Relaxed structures: SiGe

The amount of P in SiGe was varied, by putting it in place of one Ge atom in cells of 48, 32 and 16 atoms. In each cell the atoms and the lattice relaxed.

P substituting for Ge in SiGe (P-6m2), 4.17% P, relaxed in r2SCAN (VASP):
{"group": "R3", "cell": {"a": 13.502, "c": 19.335}, "sites": [["Ge", "3a", 0, 0, 0.1018], ["Ge", "3a", 0, 0, 0.2294], ["Ge", "3a", 0, 0, 0.5634], ["Ge", "3a", 0, 0, 0.7693], ["Ge", "3a", 0, 0, 0.8973], ["Ge", "9b", 0.0012, 0.5001, 0.898], ["Ge", "9b", 0.0015, 0.4996, 0.1029], ["Ge", "9b", 0.1658, 0.8324, 0.7696], ["Ge", "9b", 0.1665, 0.3348, 0.1038], ["Ge", "9b", 0.1666, 0.8331, 0.8974], ["Ge", "9b", 0.1671, 0.3343, 0.5636], ["P", "3a", 0, 0, 0.4356], ["Si", "9b", 0, 0.8318, 0.6046], ["Si", "9b", 0.0005, 0.8336, 0.939], ["Si", "9b", 0.0006, 0.3339, 0.6059], ["Si", "9b", 0.0011, 0.8325, 0.0607], ["Si", "9b", 0.0011, 0.3337, 0.7276], ["Si", "9b", 0.1632, 0.163, 0.395], ["Si", "9b", 0.1654, 0.1649, 0.2728], ["Si", "9b", 0.1665, 0.6676, 0.3935]]}

P substituting for Ge in SiGe (P-6m2), 4.17% P, relaxed in PBEsol (GPAW):
{"group": "R3", "cell": {"a": 13.542, "c": 19.311}, "sites": [["Ge", "3a", 0, 0, 0.2298], ["Ge", "3a", 0, 0, 0.4359], ["Ge", "3a", 0, 0, 0.564], ["Ge", "3a", 0, 0, 0.7682], ["Ge", "3a", 0, 0, 0.896], ["Ge", "9b", 0.0014, 0.5002, 0.5649], ["Ge", "9b", 0.0015, 0.4995, 0.7693], ["Ge", "9b", 0.1657, 0.8323, 0.4362], ["Ge", "9b", 0.1664, 0.3349, 0.7705], ["Ge", "9b", 0.1666, 0.833, 0.5642], ["Ge", "9b", 0.1672, 0.3345, 0.2302], ["P", "3a", 0, 0, 0.1024], ["Si", "9b", 0.0001, 0.8319, 0.271], ["Si", "9b", 0.0005, 0.8336, 0.6056], ["Si", "9b", 0.0007, 0.334, 0.2725], ["Si", "9b", 0.0013, 0.8324, 0.7274], ["Si", "9b", 0.0014, 0.3338, 0.3943], ["Si", "9b", 0.1628, 0.1626, 0.0621], ["Si", "9b", 0.1654, 0.1648, 0.9396], ["Si", "9b", 0.1665, 0.6676, 0.0601]]}

P substituting for Ge in SiGe (P-6m2), 6.25% P, relaxed in r2SCAN (VASP):
32
Lattice="5.8312 6.4514 -3.3666 -5.8205 6.4384 3.3605 3.9003 -6.4449 6.7678" pbc="T T T"
Si 3.91 4.393 -2.24
Si 3.873 8.515 -2.233
Ge 5.833 5.237 -1.113
Si 5.852 2.034 1.092
Si 1.939 2.069 1.135
Si 1.965 4.427 1.12
Si 5.847 4.393 1.116
Si -1.887 8.472 1.129
Si 1.911 8.476 1.151
Ge 3.891 1.226 2.227
P 0.01 7.688 2.249
Ge -0.004 1.248 2.257
Ge 7.797 1.23 2.271
Ge -3.893 5.201 2.251
Ge 0.004 5.227 2.253
Ge 3.91 5.207 2.258
Ge -3.851 7.664 2.26
Si 3.909 -2.048 4.514
Si 3.91 2.043 4.482
Si -0.008 2.064 4.511
Si -3.887 4.384 4.499
Si 0.014 4.421 4.518
Si 3.909 4.397 4.502
Ge 1.954 -1.244 5.624
Ge 5.853 -1.238 5.635
Ge -1.954 1.218 5.641
Ge 1.964 1.223 5.622
Ge -1.943 5.201 5.628
Ge 1.97 5.2 5.64
Ge 5.822 1.224 5.655
Si 1.947 -2.024 7.879
Si -1.893 2.037 7.883

P substituting for Ge in SiGe (P-6m2), 6.25% P, relaxed in PBEsol (GPAW):
32
Lattice="5.8412 6.4539 -3.3724 -5.8319 6.4426 3.367 3.9105 -6.4482 6.784" pbc="T T T"
Si 3.919 4.388 -2.243
Si 3.878 8.525 -2.234
Ge 5.844 5.239 -1.113
Si 5.867 2.028 1.092
Si 1.942 2.076 1.139
Si 1.97 4.435 1.123
Si 5.859 4.388 1.118
Si -1.886 8.471 1.131
Si 1.911 8.475 1.157
Ge 3.898 1.227 2.229
Ge -0.005 1.25 2.263
Ge 7.815 1.23 2.283
Ge -3.903 5.204 2.258
Ge 0.004 5.236 2.258
Ge 3.921 5.208 2.265
Ge -3.856 7.669 2.267
P 0.01 7.689 2.255
Si 3.918 -2.05 4.526
Si 3.92 2.044 4.489
Si -0.01 2.071 4.521
Si -3.896 4.381 4.51
Si 0.015 4.429 4.529
Si 3.917 4.398 4.513
Ge 1.957 -1.246 5.635
Ge 5.868 -1.24 5.647
Ge 1.967 1.225 5.632
Ge -1.95 5.204 5.642
Ge -1.957 1.219 5.655
Ge 5.834 1.225 5.669
Ge 1.976 5.203 5.657
Si 1.953 -2.019 7.897
Si -1.892 2.039 7.902

P substituting for Ge in SiGe (P-6m2), 12.5% P, relaxed in r2SCAN (VASP):
16
Lattice="-1.9417 6.3821 -3.3567 1.9361 6.3821 3.36 7.8175 -0.0035 -0.0356" pbc="T T T"
Si 3.919 4.373 -2.251
Si 3.915 8.397 -2.276
Si -0.006 4.324 -2.235
Si -0.003 8.43 -2.237
Ge 5.879 5.149 -1.155
Ge 5.885 7.593 -1.159
Ge 1.95 5.14 -1.145
Ge 1.944 7.595 -1.143
Si 1.951 4.4 1.113
Si 5.848 4.373 1.09
Si 1.921 8.361 1.13
Si 5.868 8.397 1.106
Ge 3.906 5.14 2.242
Ge 7.808 5.184 2.209
Ge 3.901 7.595 2.247
P 7.81 7.633 2.208

P substituting for Ge in SiGe (P-6m2), 12.5% P, relaxed in PBEsol (GPAW):
16
Lattice="-1.9473 6.3745 -3.3681 1.9432 6.3745 3.3704 7.8375 -0.0026 -0.0326" pbc="T T T"
Si 3.931 4.37 -2.257
Si 3.925 8.384 -2.287
Si -0.008 4.31 -2.242
Si -0.005 8.429 -2.243
Ge 1.953 5.131 -1.152
Ge 5.895 5.142 -1.157
Ge 1.947 7.588 -1.151
Ge 5.9 7.587 -1.16
Si 1.957 4.406 1.116
Si 5.866 4.37 1.094
Si 1.925 8.338 1.135
Si 5.888 8.384 1.113
Ge 7.828 5.185 2.219
P 7.829 7.628 2.219
Ge 3.92 5.131 2.254
Ge 3.915 7.588 2.259
